Crystal record: Ni4Co8PdPt3 (P3m1)

Ni4Co8PdPt3 was built from FeCo2Pd (P3m1; itself made from Co by substitution) by replacing Fe by Ni, then replacing 75% of the Pd by Pt in an ordered pattern.

Method
The geometry is from PBEsol (our DFT code, 420 eV cutoff) under symmetry constraints. Values from the hybrid HSE06 (our DFT code) and the machine-learned potential PET-OMat-S follow a separate relaxation.

Computing times, on virtual CPUs of a shared AMD EPYC server
Method | k-points | One run
PBEsol (our DFT code) | 7×7×4 | 2.9 min on 1 CPU
r2SCAN (VASP) | 7×7×4 | not given
HSE12s (our DFT code) | 7×7×4 | 3.9 min on 16 CPUs
HSE06 (our DFT code) | 7×7×4 | 3.2 min on 16 CPUs
PET-OMat-S | n/a | under 1 s on 1 CPU
One run is the wall time to compute the 16-atom cell from scratch, at fixed geometry with those k-points, plus any analysis of its bands, orbitals and charges, which differs between methods.

HSE06 tends to make a metal's bands too wide and its moments too large, so a GGA is often nearer to measurement. The density of states is a broadened average over interpolated bands, and can be 20% or more from the value at the Fermi level itself. The spins were started parallel, and another order may lie lower.

Structure
Trigonal, P3m1 (No. 156), with a = 5.170 Å, c = 8.180 Å
Ni 3d (0.3322, 0.1661, 0.482), 1b (1/3, 2/3, 0.484)
Co 3d (0.3327, 0.1663, 0.018), 1b (1/3, 2/3, 0.017), 1a (0, 0, 0.249), 3d (0.0003, 0.5002, 0.248)
Pt 3d (0.1667, 0.3334, 0.751)
Pd 1c (2/3, 1/3, 0.750)

Properties
Property | Method and value
Formation energy (eV/atom) | PBEsol gives 0.042, HSE06 gives −0.199, PET-OMat-S gives 0.021
Spin moment per atom (μB) | PBEsol gives 1.09, HSE06 gives 1.30
Volume per atom (Å³) | PBEsol gives 11.83, HSE06 gives 12.92, PET-OMat-S gives 12.29
Bulk modulus (GPa) | PBEsol gives 238, PET-OMat-S gives 201
Density of states within 0.4 eV of E_F (states/eV per atom) | PBEsol gives 1.06, HSE06 gives 0.35
Shear modulus (GPa) | PBEsol gives 107, PET-OMat-S gives 90

It has no band gap in PBEsol, and the states at the Fermi level are mainly Co d and Ni d. It has none in HSE12s or HSE06 either. The force field EAM disagrees on the shear modulus, giving 57 GPa.

Stability
At 0 K, PET-OMat-S finds no imaginary vibration in a supercell of 64 atoms. In PBEsol it is unstable against its elements.